Relaxed structures: Zr2PtS6

A uniaxial stress strained Zr2PtS6 along [1-100]. Positive strain is tensile. The atoms and the rest of the lattice relaxed, so that the only stress is the imposed one.

Zr2PtS6 (P-3m1), relaxed in HSE06+D3 (VASP):
{"group": "P-3m1", "cell": {"a": 3.608, "c": 17.215}, "sites": [["Pt", "1a", 0, 0, 0], ["S", "2d", "1/3", "2/3", 0.0679], ["S", "2d", "1/3", "2/3", 0.4095], ["S", "2d", "1/3", "2/3", 0.7604], ["Zr", "2c", 0, 0, 0.3246]]}

Zr2PtS6 (P-3m1), relaxed in LDA (SIESTA):
{"group": "P-3m1", "cell": {"a": 3.567, "c": 16.087}, "sites": [["Pt", "1a", 0, 0, 0], ["S", "2d", "1/3", "2/3", 0.0742], ["S", "2d", "1/3", "2/3", 0.4156], ["S", "2d", "1/3", "2/3", 0.7675], ["Zr", "2c", 0, 0, 0.3243]]}

Zr2PtS6 (P-3m1), +1% uniaxial strain along [1-100], relaxed in HSE06+D3 (VASP):
{"group": "C2/m", "cell": {"a": 6.311, "b": 3.6, "c": 17.18, "beta": 90.23}, "sites": [["Pt", "2a", 0, 0, 0], ["S", "4i", 0.1662, 0.5, 0.2397], ["S", "4i", 0.167, 0.5, 0.9324], ["S", "4i", 0.167, 0.5, 0.5909], ["Zr", "4i", 0.0003, 0, 0.6756]]}

Zr2PtS6 (P-3m1), +1% uniaxial strain along [1-100], relaxed in rVV10 (our DFT code):
{"group": "C2/m", "cell": {"a": 6.417, "b": 3.66, "c": 16.762, "beta": 90.22}, "sites": [["Pt", "2a", 0, 0, 0], ["S", "4i", 0.1661, 0.5, 0.2379], ["S", "4i", 0.1669, 0.5, 0.9277], ["S", "4i", 0.1672, 0.5, 0.5867], ["Zr", "4i", 0.0004, 0, 0.6743]]}

Zr2PtS6 (P-3m1), +1% uniaxial strain along [1-100], relaxed in r2SCAN+D3(BJ) (our DFT code):
{"group": "C2/m", "cell": {"a": 6.336, "b": 3.614, "c": 16.803, "beta": 90.24}, "sites": [["Pt", "2a", 0, 0, 0], ["S", "4i", 0.1662, 0.5, 0.2387], ["S", "4i", 0.1669, 0.5, 0.9298], ["S", "4i", 0.167, 0.5, 0.5878], ["Zr", "4i", 0.0003, 0, 0.6745]]}

Zr2PtS6 (P-3m1), +1% uniaxial strain along [1-100], relaxed in LDA (SIESTA):
{"group": "C2/m", "cell": {"a": 6.239, "b": 3.558, "c": 16.039, "beta": 90.21}, "sites": [["Pt", "2a", 0, 0, 0], ["S", "4i", 0.166, 0.5, 0.2323], ["S", "4i", 0.1672, 0.5, 0.926], ["S", "4i", 0.1677, 0.5, 0.5848], ["Zr", "4i", 0.0006, 0, 0.676]]}

Zr2PtS6 (P-3m1), +2% uniaxial strain along [1-100], relaxed in HSE06+D3 (VASP):
{"group": "C2/m", "cell": {"a": 6.374, "b": 3.594, "c": 17.135, "beta": 90.41}, "sites": [["Pt", "2a", 0, 0, 0], ["S", "4i", 0.1657, 0.5, 0.2396], ["S", "4i", 0.1674, 0.5, 0.9327], ["S", "4i", 0.1677, 0.5, 0.5912], ["Zr", "4i", 0.0009, 0, 0.6758]]}

Zr2PtS6 (P-3m1), +2% uniaxial strain along [1-100], relaxed in rVV10 (our DFT code):
{"group": "C2/m", "cell": {"a": 6.48, "b": 3.653, "c": 16.712, "beta": 90.42}, "sites": [["Pt", "2a", 0, 0, 0], ["S", "4i", 0.1657, 0.5, 0.2379], ["S", "4i", 0.1671, 0.5, 0.928], ["S", "4i", 0.1677, 0.5, 0.587], ["Zr", "4i", 0.0007, 0, 0.6744]]}

Zr2PtS6 (P-3m1), +2% uniaxial strain along [1-100], relaxed in r2SCAN+D3(BJ) (our DFT code):
{"group": "C2/m", "cell": {"a": 6.398, "b": 3.607, "c": 16.756, "beta": 90.45}, "sites": [["Pt", "2a", 0, 0, 0], ["S", "4i", 0.1657, 0.5, 0.2387], ["S", "4i", 0.1671, 0.5, 0.9301], ["S", "4i", 0.1675, 0.5, 0.5882], ["Zr", "4i", 0.0007, 0, 0.6747]]}

Zr2PtS6 (P-3m1), +2% uniaxial strain along [1-100], relaxed in LDA (SIESTA):
{"group": "C2/m", "cell": {"a": 6.301, "b": 3.551, "c": 15.996, "beta": 90.38}, "sites": [["Pt", "2a", 0, 0, 0], ["S", "4i", 0.1656, 0.5, 0.2323], ["S", "4i", 0.1677, 0.5, 0.9263], ["S", "4i", 0.1687, 0.5, 0.5852], ["Zr", "4i", 0.0011, 0, 0.6762]]}

Zr2PtS6 (P-3m1), +3% uniaxial strain along [1-100], relaxed in HSE06+D3 (VASP):
{"group": "C2/m", "cell": {"a": 6.436, "b": 3.587, "c": 17.094, "beta": 90.56}, "sites": [["Pt", "2a", 0, 0, 0], ["S", "4i", 0.1651, 0.5, 0.2397], ["S", "4i", 0.1678, 0.5, 0.9329], ["S", "4i", 0.1686, 0.5, 0.5916], ["Zr", "4i", 0.0016, 0, 0.6759]]}

Zr2PtS6 (P-3m1), +3% uniaxial strain along [1-100], relaxed in rVV10 (our DFT code):
{"group": "C2/m", "cell": {"a": 6.544, "b": 3.647, "c": 16.662, "beta": 90.58}, "sites": [["Pt", "2a", 0, 0, 0], ["S", "4i", 0.1653, 0.5, 0.2379], ["S", "4i", 0.1674, 0.5, 0.9282], ["S", "4i", 0.1682, 0.5, 0.5873], ["Zr", "4i", 0.001, 0, 0.6746]]}

Zr2PtS6 (P-3m1), +3% uniaxial strain along [1-100], relaxed in r2SCAN+D3(BJ) (our DFT code):
{"group": "C2/m", "cell": {"a": 6.461, "b": 3.601, "c": 16.707, "beta": 90.62}, "sites": [["Pt", "2a", 0, 0, 0], ["S", "4i", 0.1653, 0.5, 0.2386], ["S", "4i", 0.1674, 0.5, 0.9303], ["S", "4i", 0.1681, 0.5, 0.5885], ["Zr", "4i", 0.0012, 0, 0.6748]]}

Zr2PtS6 (P-3m1), +3% uniaxial strain along [1-100], relaxed in LDA (SIESTA):
{"group": "C2/m", "cell": {"a": 6.363, "b": 3.544, "c": 15.953, "beta": 90.55}, "sites": [["Pt", "2a", 0, 0, 0], ["S", "4i", 0.165, 0.5, 0.2322], ["S", "4i", 0.1682, 0.5, 0.9266], ["S", "4i", 0.1697, 0.5, 0.5856], ["Zr", "4i", 0.0017, 0, 0.6764]]}

Zr2PtS6 (P-3m1), +3% uniaxial strain along [1-100], other dimensions held, relaxed in HSE06+D3 (VASP):
{"group": "C2/m", "cell": {"a": 6.436, "b": 3.608, "c": 17.223, "beta": 90.0}, "sites": [["Pt", "2a", 0, 0, 0], ["S", "4i", 0.1654, 0.5, 0.2403], ["S", "4i", 0.169, 0.5, 0.9337], ["S", "4i", 0.1718, 0.5, 0.5927], ["Zr", "4i", 0.0038, 0, 0.6762]]}

Zr2PtS6 (P-3m1), +3% uniaxial strain along [1-100], other dimensions held, relaxed in rVV10 (our DFT code):
{"group": "C2/m", "cell": {"a": 6.544, "b": 3.668, "c": 16.811, "beta": 90.0}, "sites": [["Pt", "2a", 0, 0, 0], ["S", "4i", 0.1661, 0.5, 0.2388], ["S", "4i", 0.1686, 0.5, 0.929], ["S", "4i", 0.1709, 0.5, 0.5883], ["Zr", "4i", 0.0021, 0, 0.6747]]}

Zr2PtS6 (P-3m1), +3% uniaxial strain along [1-100], other dimensions held, relaxed in r2SCAN+D3(BJ) (our DFT code):
{"group": "C2/m", "cell": {"a": 6.461, "b": 3.622, "c": 16.848, "beta": 90.0}, "sites": [["Pt", "2a", 0, 0, 0], ["S", "4i", 0.166, 0.5, 0.2395], ["S", "4i", 0.1688, 0.5, 0.9311], ["S", "4i", 0.1712, 0.5, 0.5895], ["Zr", "4i", 0.0024, 0, 0.6749]]}

Zr2PtS6 (P-3m1), +3% uniaxial strain along [1-100], other dimensions held, relaxed in LDA (SIESTA):
{"group": "C2/m", "cell": {"a": 6.363, "b": 3.567, "c": 16.084, "beta": 90.0}, "sites": [["Pt", "2a", 0, 0, 0], ["S", "4i", 0.1662, 0.5, 0.233], ["S", "4i", 0.1692, 0.5, 0.9275], ["S", "4i", 0.1716, 0.5, 0.5868], ["Zr", "4i", 0.0021, 0, 0.6766]]}
